Relaxed structures: Ga2TeSe

The Se and Te atoms of Ga2TeSe were arranged in different patterns on the sites that they share. All patterns used one cell of 16 atoms with 8 of these sites, and the atoms and the lattice relaxed.

Ga2TeSe (P-6m2), P-6m2 order with 33% unlike pairs, relaxed in HSE06+D3 (VASP):
{"group": "P-6m2", "cell": {"a": 3.925, "c": 16.751}, "sites": [["Ga", "2g", 0, 0, 0.0728], ["Ga", "2i", "2/3", "1/3", 0.4267], ["Se", "2g", 0, 0, 0.3624], ["Te", "2h", "1/3", "2/3", 0.1518]]}

Ga2TeSe (P-6m2), P-6m2 order with 33% unlike pairs, relaxed in rev-vdW-DF2 (Quantum ESPRESSO):
{"group": "P-6m2", "cell": {"a": 3.96, "c": 16.284}, "sites": [["Ga", "2g", 0, 0, 0.0748], ["Ga", "2i", "2/3", "1/3", 0.4246], ["Se", "2g", 0, 0, 0.357], ["Te", "2h", "1/3", "2/3", 0.1573]]}

Ga2TeSe (P-6m2), P-6m2 order with 33% unlike pairs, relaxed in r2SCAN+D3(BJ) (VASP):
{"group": "P-6m2", "cell": {"a": 3.92, "c": 16.401}, "sites": [["Ga", "2g", 0, 0, 0.0736], ["Ga", "2i", "2/3", "1/3", 0.4257], ["Se", "2g", 0, 0, 0.3599], ["Te", "2h", "1/3", "2/3", 0.1544]]}

Ga2TeSe (P3m1), P3m1 order with 33% unlike pairs, relaxed in HSE06+D3 (VASP):
{"group": "P3m1", "cell": {"a": 3.924, "c": 33.53}, "sites": [["Ga", "1a", 0, 0, 0.215], ["Ga", "1a", 0, 0, 0.288], ["Ga", "1a", 0, 0, 0.7142], ["Ga", "1a", 0, 0, 0.7869], ["Ga", "1b", "1/3", "2/3", 0.0377], ["Ga", "1b", "1/3", "2/3", 0.4639], ["Ga", "1b", "1/3", "2/3", 0.5368], ["Ga", "1b", "1/3", "2/3", 0.9644], ["Se", "1b", "1/3", "2/3", 0.3202], ["Se", "1c", "2/3", "1/3", 0.0699], ["Se", "1c", "2/3", "1/3", 0.5691], ["Se", "1c", "2/3", "1/3", 0.9324], ["Te", "1b", "1/3", "2/3", 0.1757], ["Te", "1b", "1/3", "2/3", 0.6748], ["Te", "1b", "1/3", "2/3", 0.8264], ["Te", "1c", "2/3", "1/3", 0.4245]]}

Ga2TeSe (P3m1), P3m1 order with 33% unlike pairs, relaxed in rev-vdW-DF2 (Quantum ESPRESSO):
{"group": "P3m1", "cell": {"a": 3.962, "c": 32.69}, "sites": [["Ga", "1a", 0, 0, 0.214], ["Ga", "1a", 0, 0, 0.2888], ["Ga", "1a", 0, 0, 0.7136], ["Ga", "1a", 0, 0, 0.7881], ["Ga", "1b", "1/3", "2/3", 0.0387], ["Ga", "1b", "1/3", "2/3", 0.4628], ["Ga", "1b", "1/3", "2/3", 0.5376], ["Ga", "1b", "1/3", "2/3", 0.9635], ["Se", "1b", "1/3", "2/3", 0.3226], ["Se", "1c", "2/3", "1/3", 0.0723], ["Se", "1c", "2/3", "1/3", 0.5714], ["Se", "1c", "2/3", "1/3", 0.9299], ["Te", "1b", "1/3", "2/3", 0.1731], ["Te", "1b", "1/3", "2/3", 0.6726], ["Te", "1b", "1/3", "2/3", 0.8292], ["Te", "1c", "2/3", "1/3", 0.4218]]}

Ga2TeSe (P3m1), P3m1 order with 33% unlike pairs, relaxed in r2SCAN+D3(BJ) (VASP):
{"group": "P3m1", "cell": {"a": 3.921, "c": 32.917}, "sites": [["Ga", "1a", 0, 0, 0.2147], ["Ga", "1a", 0, 0, 0.2884], ["Ga", "1a", 0, 0, 0.7137], ["Ga", "1a", 0, 0, 0.7871], ["Ga", "1b", "1/3", "2/3", 0.0381], ["Ga", "1b", "1/3", "2/3", 0.4637], ["Ga", "1b", "1/3", "2/3", 0.5373], ["Ga", "1b", "1/3", "2/3", 0.964], ["Se", "1b", "1/3", "2/3", 0.3214], ["Se", "1c", "2/3", "1/3", 0.071], ["Se", "1c", "2/3", "1/3", 0.5703], ["Se", "1c", "2/3", "1/3", 0.9313], ["Te", "1b", "1/3", "2/3", 0.1746], ["Te", "1b", "1/3", "2/3", 0.6736], ["Te", "1b", "1/3", "2/3", 0.8273], ["Te", "1c", "2/3", "1/3", 0.4235]]}

Ga2TeSe (P-6m2), P-6m2 order with 0% unlike pairs, relaxed in HSE06+D3 (VASP):
{"group": "P-6m2", "cell": {"a": 3.924, "c": 33.45}, "sites": [["Ga", "2g", 0, 0, 0.0364], ["Ga", "2g", 0, 0, 0.4633], ["Ga", "2i", "2/3", "1/3", 0.2256], ["Ga", "2i", "2/3", "1/3", 0.2987], ["Se", "2g", 0, 0, 0.3309], ["Se", "2h", "1/3", "2/3", 0.4311], ["Te", "2g", 0, 0, 0.1861], ["Te", "2h", "1/3", "2/3", 0.076]]}

Ga2TeSe (P-6m2), P-6m2 order with 0% unlike pairs, relaxed in rev-vdW-DF2 (Quantum ESPRESSO):
{"group": "P-6m2", "cell": {"a": 3.959, "c": 32.711}, "sites": [["Ga", "2g", 0, 0, 0.0373], ["Ga", "2g", 0, 0, 0.4624], ["Ga", "2i", "2/3", "1/3", 0.2251], ["Ga", "2i", "2/3", "1/3", 0.2999], ["Se", "2g", 0, 0, 0.3335], ["Se", "2h", "1/3", "2/3", 0.4288], ["Te", "2g", 0, 0, 0.184], ["Te", "2h", "1/3", "2/3", 0.0784]]}

Ga2TeSe (P-6m2), P-6m2 order with 0% unlike pairs, relaxed in r2SCAN+D3(BJ) (VASP):
{"group": "P-6m2", "cell": {"a": 3.92, "c": 32.859}, "sites": [["Ga", "2g", 0, 0, 0.0367], ["Ga", "2g", 0, 0, 0.4629], ["Ga", "2i", "2/3", "1/3", 0.2258], ["Ga", "2i", "2/3", "1/3", 0.2997], ["Se", "2g", 0, 0, 0.3325], ["Se", "2h", "1/3", "2/3", 0.4301], ["Te", "2g", 0, 0, 0.1855], ["Te", "2h", "1/3", "2/3", 0.0771]]}

Ga2TeSe (P3m1), P3m1 order with 0% unlike pairs, relaxed in HSE06+D3 (VASP) (doubtful: two programs disagree under rev-vdW-DF2):
{"group": "P3m1", "cell": {"a": 3.924, "c": 16.703}, "sites": [["Ga", "1a", 0, 0, 0.0849], ["Ga", "1a", 0, 0, 0.9384], ["Ga", "1c", "2/3", "1/3", 0.4152], ["Ga", "1c", "2/3", "1/3", 0.5616], ["Se", "1a", 0, 0, 0.3507], ["Se", "1b", "1/3", "2/3", 0.1494], ["Te", "1a", 0, 0, 0.6408], ["Te", "1b", "1/3", "2/3", 0.8592]]}

Ga2TeSe (P3m1), P3m1 order with 0% unlike pairs, relaxed in rev-vdW-DF2 (Quantum ESPRESSO) (doubtful: two programs disagree under rev-vdW-DF2):
{"group": "P3m1", "cell": {"a": 3.959, "c": 16.354}, "sites": [["Ga", "1a", 0, 0, 0.0865], ["Ga", "1a", 0, 0, 0.9369], ["Ga", "1c", "2/3", "1/3", 0.4135], ["Ga", "1c", "2/3", "1/3", 0.5632], ["Se", "1a", 0, 0, 0.3461], ["Se", "1b", "1/3", "2/3", 0.154], ["Te", "1a", 0, 0, 0.6452], ["Te", "1b", "1/3", "2/3", 0.8546]]}

Ga2TeSe (P3m1), P3m1 order with 0% unlike pairs, relaxed in r2SCAN+D3(BJ) (VASP) (doubtful: two programs disagree under rev-vdW-DF2):
{"group": "P3m1", "cell": {"a": 3.92, "c": 16.417}, "sites": [["Ga", "1a", 0, 0, 0.0868], ["Ga", "1a", 0, 0, 0.939], ["Ga", "1c", "2/3", "1/3", 0.4132], ["Ga", "1c", "2/3", "1/3", 0.5611], ["Se", "1a", 0, 0, 0.3475], ["Se", "1b", "1/3", "2/3", 0.1526], ["Te", "1a", 0, 0, 0.6416], ["Te", "1b", "1/3", "2/3", 0.8583]]}
